Relaxed structures: PdNiGeSi

Films of PdNiGeSi with (100) faces were cut to different thicknesses. Each has the bulk's composition, and bare surfaces. Indices refer to the conventional cell of the ordered crystal (Pmn21). The in-plane lattice was held at the bulk's, and all atoms relaxed.

The (100) surface of PdNiGeSi (Pmn21), 5.1 Å film, relaxed in PBEsol:
12
Lattice="5.4512 0 0 0 5.9125 0 0 0 16.4142" pbc="T T F"
Ge 5.099 0.43 6.55
Pd 4.139 4.073 6.475
Si 2.31 2.683 6.681
Ni 1.437 4.744 6.847
Pd 1.411 1.081 8.207
Ni 3.977 1.771 8.207
Ge 0.232 3.35 8.207
Si 3.161 5.413 8.207
Ni 1.437 4.744 9.568
Si 2.31 2.683 9.733
Ge 5.099 0.43 9.865
Pd 4.139 4.073 9.94

The (100) surface of PdNiGeSi (Pmn21), 6.8 Å film, relaxed in PBEsol:
16
Lattice="5.4512 0 0 0 5.9125 0 0 0 18.1213" pbc="T T F"
Ge 5.059 0.477 6.456
Pd 4.172 4.057 6.535
Si 2.328 2.681 6.68
Ni 1.416 4.745 6.783
Si 3.116 5.427 8.141
Pd 1.397 1.092 8.171
Ni 4 1.781 8.209
Ge 0.326 3.39 8.266
Ge 5.125 0.434 9.856
Ni 1.451 4.737 9.912
Si 2.335 2.471 9.98
Pd 4.055 4.048 9.95
Ni 4.035 1.789 11.339
Si 3.123 5.637 11.441
Pd 1.279 1.101 11.586
Ge 0.393 3.433 11.666
